Relaxed structures: NbMo3Al2C2

In NbMo3Al2C2, one Al atom in 8 (next to 6 Al, 3 Mo and 3 Nb) was replaced by Si, Ge or Sn. All runs used one cell of 32 atoms, in which the atoms and the lattice relaxed.

NbMo3Al2C2 (P3m1), relaxed in r2SCAN (VASP):
{"group": "P3m1", "cell": {"a": 3.041, "c": 13.535}, "sites": [["Al", "1a", 0, 0, 0.2479], ["Al", "1c", "2/3", "1/3", 0.7562], ["C", "1b", "1/3", "2/3", 0.0017], ["C", "1b", "1/3", "2/3", 0.4942], ["Mo", "1a", 0, 0, 0.914], ["Mo", "1c", "2/3", "1/3", 0.0895], ["Mo", "1c", "2/3", "1/3", 0.4076], ["Nb", "1a", 0, 0, 0.589]]}

NbMo3Al2C2 (P3m1), relaxed in PBEsol (VASP):
{"group": "P3m1", "cell": {"a": 3.025, "c": 13.482}, "sites": [["Al", "1a", 0, 0, 0.7521], ["Al", "1c", "2/3", "1/3", 0.244], ["C", "1b", "1/3", "2/3", 0.5057], ["C", "1b", "1/3", "2/3", 0.9984], ["Mo", "1a", 0, 0, 0.0857], ["Mo", "1c", "2/3", "1/3", 0.5917], ["Mo", "1c", "2/3", "1/3", 0.9109], ["Nb", "1a", 0, 0, 0.4115]]}

Si substituting for Al (next to 6 Al, 3 Mo and 3 Nb) in NbMo3Al2C2 (P3m1), 1 in 8, relaxed in r2SCAN (VASP):
{"group": "P3m1", "cell": {"a": 6.079, "c": 13.455}, "sites": [["Al", "1c", "2/3", "1/3", 0.7518], ["Al", "3d", 0.1683, 0.3366, 0.7519], ["Al", "3d", 0.5029, 0.0059, 0.244], ["C", "1b", "1/3", "2/3", 0.0028], ["C", "1b", "1/3", "2/3", 0.5023], ["C", "3d", 0.3314, 0.1657, 0.504], ["C", "3d", 0.3317, 0.1658, 0.9996], ["Mo", "1a", 0, 0, 0.5919], ["Mo", "1a", 0, 0, 0.9105], ["Mo", "1c", "2/3", "1/3", 0.0862], ["Mo", "3d", 0.001, 0.5005, 0.5908], ["Mo", "3d", 0.0026, 0.5013, 0.913], ["Mo", "3d", 0.1632, 0.3263, 0.0907], ["Nb", "1c", "2/3", "1/3", 0.4106], ["Nb", "3d", 0.1653, 0.3306, 0.4063], ["Si", "1a", 0, 0, 0.2432]]}

Si substituting for Al (next to 6 Al, 3 Mo and 3 Nb) in NbMo3Al2C2 (P3m1), 1 in 8, relaxed in PBEsol (VASP):
{"group": "P3m1", "cell": {"a": 6.048, "c": 13.397}, "sites": [["Al", "1c", "2/3", "1/3", 0.7519], ["Al", "3d", 0.168, 0.336, 0.7518], ["Al", "3d", 0.5028, 0.0056, 0.2441], ["C", "1b", "1/3", "2/3", 0.0031], ["C", "1b", "1/3", "2/3", 0.5023], ["C", "3d", 0.3316, 0.1658, 0.5039], ["C", "3d", 0.3317, 0.1658, 0.9995], ["Mo", "1a", 0, 0, 0.5911], ["Mo", "1a", 0, 0, 0.9109], ["Mo", "1c", "2/3", "1/3", 0.0859], ["Mo", "3d", 0.0008, 0.5004, 0.5902], ["Mo", "3d", 0.0029, 0.5014, 0.9133], ["Mo", "3d", 0.1631, 0.3262, 0.0902], ["Nb", "1c", "2/3", "1/3", 0.411], ["Nb", "3d", 0.1653, 0.3306, 0.407], ["Si", "1a", 0, 0, 0.2435]]}

Ge substituting for Al (next to 6 Al, 3 Mo and 3 Nb) in NbMo3Al2C2 (P3m1), 1 in 8, relaxed in r2SCAN (VASP):
{"group": "P3m1", "cell": {"a": 6.089, "c": 13.478}, "sites": [["Al", "1c", "2/3", "1/3", 0.7519], ["Al", "3d", 0.1677, 0.3354, 0.7519], ["Al", "3d", 0.5015, 0.003, 0.2438], ["C", "1b", "1/3", "2/3", 0.0018], ["C", "1b", "1/3", "2/3", 0.5037], ["C", "3d", 0.3322, 0.1661, 0.5048], ["C", "3d", 0.3329, 0.1664, 0.9987], ["Ge", "1a", 0, 0, 0.2444], ["Mo", "1a", 0, 0, 0.5921], ["Mo", "1a", 0, 0, 0.9103], ["Mo", "1c", "2/3", "1/3", 0.0865], ["Mo", "3d", 0.0003, 0.5002, 0.5913], ["Mo", "3d", 0.0017, 0.5008, 0.9123], ["Mo", "3d", 0.1638, 0.3276, 0.0884], ["Nb", "1c", "2/3", "1/3", 0.4106], ["Nb", "3d", 0.1658, 0.3316, 0.4083]]}

Ge substituting for Al (next to 6 Al, 3 Mo and 3 Nb) in NbMo3Al2C2 (P3m1), 1 in 8, relaxed in PBEsol (VASP):
{"group": "P3m1", "cell": {"a": 6.06, "c": 13.416}, "sites": [["Al", "1c", "2/3", "1/3", 0.752], ["Al", "3d", 0.1674, 0.3347, 0.7519], ["Al", "3d", 0.5015, 0.003, 0.244], ["C", "1b", "1/3", "2/3", 0.002], ["C", "1b", "1/3", "2/3", 0.5037], ["C", "3d", 0.3326, 0.1663, 0.5047], ["C", "3d", 0.3331, 0.1665, 0.9987], ["Ge", "1a", 0, 0, 0.2445], ["Mo", "1a", 0, 0, 0.5911], ["Mo", "1a", 0, 0, 0.9109], ["Mo", "1c", "2/3", "1/3", 0.0861], ["Mo", "3d", 0.0001, 0.5001, 0.5906], ["Mo", "3d", 0.0017, 0.5009, 0.9127], ["Mo", "3d", 0.1637, 0.3273, 0.088], ["Nb", "1c", "2/3", "1/3", 0.4112], ["Nb", "3d", 0.1658, 0.3315, 0.4091]]}

Sn substituting for Al (next to 6 Al, 3 Mo and 3 Nb) in NbMo3Al2C2 (P3m1), 1 in 8, relaxed in r2SCAN (VASP):
{"group": "P3m1", "cell": {"a": 6.101, "c": 13.61}, "sites": [["Al", "1c", "2/3", "1/3", 0.752], ["Al", "3d", 0.0026, 0.5013, 0.2435], ["Al", "3d", 0.1663, 0.3326, 0.752], ["C", "1b", "1/3", "2/3", 0.5079], ["C", "1b", "1/3", "2/3", 0.9964], ["C", "3d", 0.3338, 0.1669, 0.5072], ["C", "3d", 0.3345, 0.1672, 0.9968], ["Mo", "1a", 0, 0, 0.5931], ["Mo", "1a", 0, 0, 0.9098], ["Mo", "1c", "2/3", "1/3", 0.0859], ["Mo", "3d", 0.1674, 0.3347, 0.0831], ["Mo", "3d", 0.5004, 0.0008, 0.9099], ["Mo", "3d", 0.5005, 0.0009, 0.5932], ["Nb", "1c", "2/3", "1/3", 0.4119], ["Nb", "3d", 0.1674, 0.3348, 0.4136], ["Sn", "1a", 0, 0, 0.2451]]}

Sn substituting for Al (next to 6 Al, 3 Mo and 3 Nb) in NbMo3Al2C2 (P3m1), 1 in 8, relaxed in PBEsol (VASP):
{"group": "P3m1", "cell": {"a": 6.07, "c": 13.548}, "sites": [["Al", "1c", "2/3", "1/3", 0.7519], ["Al", "3d", 0.0015, 0.5008, 0.2437], ["Al", "3d", 0.1662, 0.3324, 0.752], ["C", "1b", "1/3", "2/3", 0.5077], ["C", "1b", "1/3", "2/3", 0.9966], ["C", "3d", 0.3338, 0.1669, 0.507], ["C", "3d", 0.3345, 0.1672, 0.9969], ["Mo", "1a", 0, 0, 0.5922], ["Mo", "1a", 0, 0, 0.9104], ["Mo", "1c", "2/3", "1/3", 0.0853], ["Mo", "3d", 0.1672, 0.3344, 0.083], ["Mo", "3d", 0.5003, 0.0006, 0.9103], ["Mo", "3d", 0.5005, 0.0009, 0.5925], ["Nb", "1c", "2/3", "1/3", 0.4126], ["Nb", "3d", 0.1673, 0.3346, 0.4139], ["Sn", "1a", 0, 0, 0.2452]]}
